Relaxed structures: Ga5PAs4

Biaxial strain was applied to Ga5PAs4 in the (0001) plane. Positive strain is tensile. Indices refer to the conventional cell of the ordered crystal (R3m). On the cubic axes of the simpler crystal in which P and As aren't told apart, (0001) is of the type {111}. The atoms and the rest of the lattice relaxed, so that the only stress is the imposed one.

Ga5PAs4 (R3m), +0.5% biaxial strain in the (0001) plane, relaxed in PBEsol (VASP):
{"group": "R3m", "cell": {"a": 3.991, "c": 48.509}, "sites": [["As", "3a", 0, 0, 0.1511], ["As", "3a", 0, 0, 0.3496], ["As", "3a", 0, 0, 0.7503], ["As", "3a", 0, 0, 0.9488], ["Ga", "3a", 0, 0, 0.2016], ["Ga", "3a", 0, 0, 0.4001], ["Ga", "3a", 0, 0, 0.5985], ["Ga", "3a", 0, 0, 0.8008], ["Ga", "3a", 0, 0, 0.9993], ["P", "3a", 0, 0, 0.5499]]}

Ga5PAs4 (R3m), +1% biaxial strain in the (0001) plane, relaxed in PBEsol (VASP):
{"group": "R3m", "cell": {"a": 4.011, "c": 48.4}, "sites": [["As", "3a", 0, 0, 0.151], ["As", "3a", 0, 0, 0.3495], ["As", "3a", 0, 0, 0.7502], ["As", "3a", 0, 0, 0.9488], ["Ga", "3a", 0, 0, 0.2017], ["Ga", "3a", 0, 0, 0.4001], ["Ga", "3a", 0, 0, 0.5986], ["Ga", "3a", 0, 0, 0.8009], ["Ga", "3a", 0, 0, 0.9994], ["P", "3a", 0, 0, 0.5498]]}

Ga5PAs4 (R3m), +1.5% biaxial strain in the (0001) plane, relaxed in PBEsol (VASP):
{"group": "R3m", "cell": {"a": 4.031, "c": 48.298}, "sites": [["As", "3a", 0, 0, 0.0513], ["As", "3a", 0, 0, 0.2498], ["As", "3a", 0, 0, 0.6506], ["As", "3a", 0, 0, 0.8491], ["Ga", "3a", 0, 0, 0.0006], ["Ga", "3a", 0, 0, 0.1991], ["Ga", "3a", 0, 0, 0.4013], ["Ga", "3a", 0, 0, 0.5998], ["Ga", "3a", 0, 0, 0.7983], ["P", "3a", 0, 0, 0.4502]]}

Ga5PAs4 (R3m), +1.5% biaxial strain in the (0001) plane, other dimensions held, relaxed in PBEsol (VASP):
{"group": "R3m", "cell": {"a": 4.031, "c": 48.62}, "sites": [["As", "3a", 0, 0, 0.0512], ["As", "3a", 0, 0, 0.2498], ["As", "3a", 0, 0, 0.6505], ["As", "3a", 0, 0, 0.849], ["Ga", "3a", 0, 0, 0.0006], ["Ga", "3a", 0, 0, 0.1991], ["Ga", "3a", 0, 0, 0.4014], ["Ga", "3a", 0, 0, 0.5999], ["Ga", "3a", 0, 0, 0.7983], ["P", "3a", 0, 0, 0.4501]]}
